Relaxed structures: Ag2SnSSe2

In Ag2SnSSe2, a fraction x of the Se atoms was replaced by Te. Every composition used one cell of 12 atoms with 4 of these sites, and the atoms and the lattice relaxed.

Ag2SnSSe2 (Cmc21), relaxed in optPBE-vdW (VASP):
{"group": "Cmc2_1", "cell": {"a": 12.831, "b": 7.434, "c": 6.984}, "sites": [["Ag", "8b", 0.1507, 0.1621, 0.0014], ["S", "4a", 0, 0.3483, 0.8512], ["Se", "8b", 0.1683, 0.1778, 0.3806], ["Sn", "4a", 0, 0.333, 0.4822]]}

Ag2SnSSe2 (Cmc21), relaxed in HISS (our DFT code):
{"group": "Cmc2_1", "cell": {"a": 12.747, "b": 7.368, "c": 6.808}, "sites": [["Ag", "8b", 0.1537, 0.1614, 0.9971], ["S", "4a", 0, 0.3532, 0.85], ["Se", "8b", 0.1637, 0.1826, 0.3846], ["Sn", "4a", 0, 0.3365, 0.4838]]}

Ag2SnSSe2 (Cmc21), relaxed in AM05 (SIESTA):
{"group": "Cmc2_1", "cell": {"a": 12.595, "b": 7.359, "c": 6.876}, "sites": [["Ag", "8b", 0.1465, 0.1638, 0.0016], ["S", "4a", 0, 0.3482, 0.853], ["Se", "8b", 0.1714, 0.1736, 0.3804], ["Sn", "4a", 0, 0.3294, 0.4805]]}

Ag4Sn2S2TeSe3 (P1), relaxed in PBEsol (our DFT code):
12
Lattice="6.3399 -3.6203 0.0102 6.3647 3.6631 0.0172 0.0149 0.0066 6.8689" pbc="T T T"
Sn 6.354 -1.212 0.111
Ag 8.313 2.43 0.18
Se 4.248 -2.397 0.835
Se 8.503 -2.321 0.826
S 6.328 1.14 0.995
Ag 4.497 -2.457 3.408
Ag 8.255 -2.28 3.393
Sn 6.282 1.224 3.542
Te 2.199 -1.211 4.312
Se 4.181 2.398 4.269
S 6.329 -1.114 4.437
Ag 4.446 2.425 6.847

Ag4Sn2S2TeSe3 (P1), relaxed in HISS (our DFT code):
12
Lattice="6.4553 -3.69 0.0083 6.4828 3.7378 0.0121 0.0114 0.0037 6.8639" pbc="T T T"
Sn 6.466 -1.196 0.105
Ag 8.465 2.533 0.186
Se 4.395 -2.356 0.797
Se 8.581 -2.285 0.78
S 6.434 1.091 1.032
Ag 4.557 -2.563 3.429
Ag 8.429 -2.369 3.412
Sn 6.413 1.2 3.535
Se 4.342 2.357 4.221
Te 8.661 2.433 4.279
S 6.442 -1.079 4.47
Ag 4.499 2.539 6.859

Ag2SnSTeSe (Cc), relaxed in PBEsol (our DFT code):
{"group": "Cc", "cell": {"a": 12.906, "b": 7.329, "c": 6.935, "beta": 90.46}, "sites": [["Ag", "4a", 0.1471, 0.1636, 0.9905], ["Ag", "4a", 0.3475, 0.315, 0.517], ["S", "4a", 0.0046, 0.3447, 0.1411], ["Se", "4a", 0.1673, 0.1695, 0.619], ["Sn", "4a", 0.006, 0.3358, 0.5095], ["Te", "4a", 0.3276, 0.3265, 0.1255]]}

Ag2SnSTeSe (Cc), relaxed in optPBE-vdW (VASP):
{"group": "Cc", "cell": {"a": 13.253, "b": 7.526, "c": 7.108, "beta": 90.36}, "sites": [["Ag", "4a", 0.1463, 0.1558, 0.9887], ["Ag", "4a", 0.35, 0.3217, 0.5156], ["S", "4a", 0.0053, 0.3476, 0.1458], ["Se", "4a", 0.1656, 0.1771, 0.6168], ["Sn", "4a", 0.0051, 0.3382, 0.5113], ["Te", "4a", 0.3277, 0.3207, 0.1243]]}

Ag2SnSTeSe (Cc), relaxed in HISS (our DFT code):
{"group": "Cc", "cell": {"a": 13.128, "b": 7.474, "c": 6.93, "beta": 90.31}, "sites": [["Ag", "4a", 0.1482, 0.1533, 0.9929], ["Ag", "4a", 0.3482, 0.3219, 0.5183], ["S", "4a", 0.0054, 0.3539, 0.1485], ["Se", "4a", 0.1616, 0.1827, 0.6131], ["Sn", "4a", 0.0049, 0.3412, 0.5107], ["Te", "4a", 0.3316, 0.3171, 0.1192]]}

Ag2SnSTeSe (Cc), relaxed in AM05 (SIESTA):
{"group": "Cc", "cell": {"a": 13.001, "b": 7.453, "c": 6.998, "beta": 90.4}, "sites": [["Ag", "4a", 0.1435, 0.1592, 0.9913], ["Ag", "4a", 0.352, 0.3165, 0.5143], ["S", "4a", 0.0051, 0.3479, 0.1432], ["Se", "4a", 0.1682, 0.1716, 0.6188], ["Sn", "4a", 0.0052, 0.3343, 0.5121], ["Te", "4a", 0.326, 0.3272, 0.1229]]}

Ag4Sn2S2Te3Se (P1), relaxed in HISS (our DFT code):
12
Lattice="6.6377 -3.7422 -0.0104 6.6682 3.7952 -0.0032 -0.0077 0.0068 6.9919" pbc="T T T"
Sn 6.712 -1.179 0.049
Ag 4.648 2.444 0.082
Ag 8.637 2.626 0.106
Te 4.455 -2.397 0.833
Se 8.798 -2.32 0.752
S 6.689 1.1 1.023
Ag 8.59 -2.454 3.379
Sn 6.653 1.183 3.542
Ag 4.687 -2.458 3.599
Te 4.396 2.402 4.31
Te 8.858 2.484 4.327
S 6.683 -1.087 4.522

Ag2SnSTe2 (Cmc21), relaxed in optPBE-vdW (VASP):
{"group": "Cmc2_1", "cell": {"a": 13.627, "b": 7.643, "c": 7.24}, "sites": [["Ag", "8b", 0.1463, 0.1745, 0.0061], ["S", "4a", 0, 0.349, 0.1423], ["Sn", "4a", 0, 0.3428, 0.5039], ["Te", "8b", 0.1692, 0.1755, 0.6221]]}

Ag2SnSTe2 (Cmc21), relaxed in HISS (our DFT code):
{"group": "Cmc2_1", "cell": {"a": 13.475, "b": 7.592, "c": 7.062}, "sites": [["Ag", "8b", 0.1469, 0.1723, 0.0088], ["S", "4a", 0, 0.3555, 0.1462], ["Sn", "4a", 0, 0.3455, 0.5044], ["Te", "8b", 0.1659, 0.1804, 0.6172]]}

Ag2SnSTe2 (Cmc21), relaxed in AM05 (SIESTA):
{"group": "Cmc2_1", "cell": {"a": 13.346, "b": 7.57, "c": 7.13}, "sites": [["Ag", "8b", 0.1445, 0.1796, 0.0065], ["S", "4a", 0, 0.3496, 0.1401], ["Sn", "4a", 0, 0.3388, 0.5049], ["Te", "8b", 0.171, 0.1689, 0.6223]]}
